Relaxed structures: Fe5RhPt2

In Fe5RhPt2, every Fe atom was replaced by Al, Co, Cu or Ag. Each began in the structure of Fe5RhPt2, and the atoms and the lattice relaxed within its symmetry.

Fe5RhPt2 (P3m1), spin-polarized, unstable to distortion according to a learned potential, relaxed in r2SCAN (VASP):
{"group": "P3m1", "cell": {"a": 2.681, "c": 17.362}, "sites": [["Fe", "1b", "1/3", "2/3", 0.3054], ["Fe", "1b", "1/3", "2/3", 0.8223], ["Fe", "1c", "2/3", "1/3", 0.1874], ["Fe", "1c", "2/3", "1/3", 0.4269], ["Fe", "1c", "2/3", "1/3", 0.9435], ["Pt", "1b", "1/3", "2/3", 0.5511], ["Pt", "1c", "2/3", "1/3", 0.6982], ["Rh", "1b", "1/3", "2/3", 0.0652]]}

Al5RhPt2 (P3m1), relaxed in PBEsol (VASP):
{"group": "P3m1", "cell": {"a": 2.889, "c": 16.714}, "sites": [["Al", "1b", "1/3", "2/3", 0.3085], ["Al", "1b", "1/3", "2/3", 0.8124], ["Al", "1c", "2/3", "1/3", 0.1728], ["Al", "1c", "2/3", "1/3", 0.4441], ["Al", "1c", "2/3", "1/3", 0.9467], ["Pt", "1b", "1/3", "2/3", 0.5567], ["Pt", "1c", "2/3", "1/3", 0.6989], ["Rh", "1b", "1/3", "2/3", 0.06]]}

Co5RhPt2 (P3m1), spin-polarized, relaxed in PBEsol (VASP):
{"group": "P3m1", "cell": {"a": 2.615, "c": 16.609}, "sites": [["Co", "1b", "1/3", "2/3", 0.3062], ["Co", "1b", "1/3", "2/3", 0.8282], ["Co", "1c", "2/3", "1/3", 0.1911], ["Co", "1c", "2/3", "1/3", 0.4196], ["Co", "1c", "2/3", "1/3", 0.9407], ["Pt", "1b", "1/3", "2/3", 0.5481], ["Pt", "1c", "2/3", "1/3", 0.6995], ["Rh", "1b", "1/3", "2/3", 0.0665]]}

Cu5RhPt2 (P3m1), relaxed in r2SCAN (VASP):
{"group": "P3m1", "cell": {"a": 2.652, "c": 17.152}, "sites": [["Cu", "1b", "1/3", "2/3", 0.307], ["Cu", "1b", "1/3", "2/3", 0.8247], ["Cu", "1c", "2/3", "1/3", 0.1904], ["Cu", "1c", "2/3", "1/3", 0.4234], ["Cu", "1c", "2/3", "1/3", 0.9408], ["Pt", "1b", "1/3", "2/3", 0.5501], ["Pt", "1c", "2/3", "1/3", 0.698], ["Rh", "1b", "1/3", "2/3", 0.0656]]}

Cu5RhPt2 (P3m1), relaxed in PBEsol (VASP):
{"group": "P3m1", "cell": {"a": 2.638, "c": 17.049}, "sites": [["Cu", "1b", "1/3", "2/3", 0.3074], ["Cu", "1b", "1/3", "2/3", 0.824], ["Cu", "1c", "2/3", "1/3", 0.1903], ["Cu", "1c", "2/3", "1/3", 0.4242], ["Cu", "1c", "2/3", "1/3", 0.9405], ["Pt", "1b", "1/3", "2/3", 0.5512], ["Pt", "1c", "2/3", "1/3", 0.697], ["Rh", "1b", "1/3", "2/3", 0.0654]]}

Ag5RhPt2 (P3m1), spin-polarized, relaxed in PBEsol (VASP):
{"group": "P3m1", "cell": {"a": 2.774, "c": 18.829}, "sites": [["Ag", "1b", "1/3", "2/3", 0.3117], ["Ag", "1b", "1/3", "2/3", 0.8125], ["Ag", "1c", "2/3", "1/3", 0.1841], ["Ag", "1c", "2/3", "1/3", 0.439], ["Ag", "1c", "2/3", "1/3", 0.9395], ["Pt", "1b", "1/3", "2/3", 0.5636], ["Pt", "1c", "2/3", "1/3", 0.6878], ["Rh", "1b", "1/3", "2/3", 0.0618]]}

Ag5RhPt2 (P3m1), held on the lattice of Fe5RhPt2, relaxed in r2SCAN (VASP):
{"group": "P3m1", "cell": {"a": 2.681, "c": 17.364}, "sites": [["Ag", "1b", "1/3", "2/3", 0.3105], ["Ag", "1b", "1/3", "2/3", 0.8155], ["Ag", "1c", "2/3", "1/3", 0.1858], ["Ag", "1c", "2/3", "1/3", 0.435], ["Ag", "1c", "2/3", "1/3", 0.9399], ["Pt", "1b", "1/3", "2/3", 0.5612], ["Pt", "1c", "2/3", "1/3", 0.6893], ["Rh", "1b", "1/3", "2/3", 0.0629]]}

Ag5RhPt2 (P3m1), held on the lattice of Fe5RhPt2, relaxed in PBEsol (VASP):
{"group": "P3m1", "cell": {"a": 2.646, "c": 17.068}, "sites": [["Ag", "1b", "1/3", "2/3", 0.3103], ["Ag", "1b", "1/3", "2/3", 0.8158], ["Ag", "1c", "2/3", "1/3", 0.1859], ["Ag", "1c", "2/3", "1/3", 0.4346], ["Ag", "1c", "2/3", "1/3", 0.94], ["Pt", "1b", "1/3", "2/3", 0.561], ["Pt", "1c", "2/3", "1/3", 0.6894], ["Rh", "1b", "1/3", "2/3", 0.063]]}
